Relaxed structures: LuTiSeO6

Hydrostatic pressure was applied to LuTiSeO6. The atoms and the lattice relaxed at each pressure.

LuTiSeO6 (P312), unstable to distortion according to a learned potential, relaxed in PBE (Quantum ESPRESSO):
{"group": "P312", "cell": {"a": 5.081, "c": 4.734}, "sites": [["Lu", "1f", "2/3", "1/3", 0.5], ["O", "6l", 0.0274, 0.3396, 0.7763], ["Se", "1c", "1/3", "2/3", 0], ["Ti", "1a", 0, 0, 0]]}

LuTiSeO6 (P312), at 4 GPa, relaxed in PBE (Quantum ESPRESSO):
{"group": "P312", "cell": {"a": 5.052, "c": 4.667}, "sites": [["Lu", "1f", "2/3", "1/3", 0.5], ["O", "6l", 0.028, 0.3402, 0.7742], ["Se", "1c", "1/3", "2/3", 0], ["Ti", "1a", 0, 0, 0]]}

LuTiSeO6 (P312), at 8 GPa, relaxed in PBE (Quantum ESPRESSO):
{"group": "P312", "cell": {"a": 5.026, "c": 4.605}, "sites": [["Lu", "1f", "2/3", "1/3", 0.5], ["O", "6l", 0.0287, 0.3408, 0.7723], ["Se", "1c", "1/3", "2/3", 0], ["Ti", "1a", 0, 0, 0]]}

LuTiSeO6 (P312), at 12 GPa, relaxed in PBE (Quantum ESPRESSO):
{"group": "P312", "cell": {"a": 5.003, "c": 4.548}, "sites": [["Lu", "1f", "2/3", "1/3", 0.5], ["O", "6l", 0.0294, 0.3413, 0.7705], ["Se", "1c", "1/3", "2/3", 0], ["Ti", "1a", 0, 0, 0]]}
